Crystal record: AuAg4CuSn4 (Pm)

The starting structure is that of Pd2AuSn2 (P3m1), with Pd replaced by Ag and half of the Au replaced by Cu in one ordered arrangement.

PBEsol: plane-wave DFT (VASP), gave the structure
SevenNet-l3i5: machine-learned potential, relaxed for itself

Computing times, on virtual CPUs of a shared Intel Xeon server
Method | k-points | One run
PBEsol (VASP) | 6×7×4 | 4 min on 2 CPUs
r2SCAN (VASP) | 6×7×4 | 6 min on 8 CPUs
SevenNet-l3i5 | n/a | under 1 s on 1 CPU
One run is the wall time to compute the 10-atom cell from scratch, at fixed geometry with those k-points, plus any analysis of its bands, orbitals and charges, which differs between methods.

The density of states is a broadened average over interpolated bands, and can be 20% or more from the value at the Fermi level itself. The k-mesh alone can make changes of about 3% in the density of states, so its trend here is hardly resolved.

The crystal is monoclinic (Pm). Its primitive cell in POSCAR format:
AuAg4CuSn4
1.0
0 0.6581 5.8847
4.6224 0 0
0 7.5978 0.0005
Cu Ag Sn Au
1 4 4 1
Direct
0.0291 0.5 0.6775
0.2823 0 0.8038
0.5529 0.5 0.6978
0.3459 0.5 0.3746
0.4552 0 0.1537
0.7697 0 0.8173
0.2088 0.5 0.0163
0.8012 0.5 0.3418
0.1214 0 0.4741
0.9336 0 0.143

Formation energy (eV/atom): PBEsol gives 0.032, SevenNet-l3i5 gives 0.025
Volume per atom (Å³): PBEsol gives 20.67, SevenNet-l3i5 gives 22.01
Density of states at E_F (states/eV per atom): PBEsol gives 0.32

It has no band gap in PBEsol.

At 0 K, SevenNet-l3i5 finds almost no stiffness against one strain. In PBEsol it is unstable against its elements.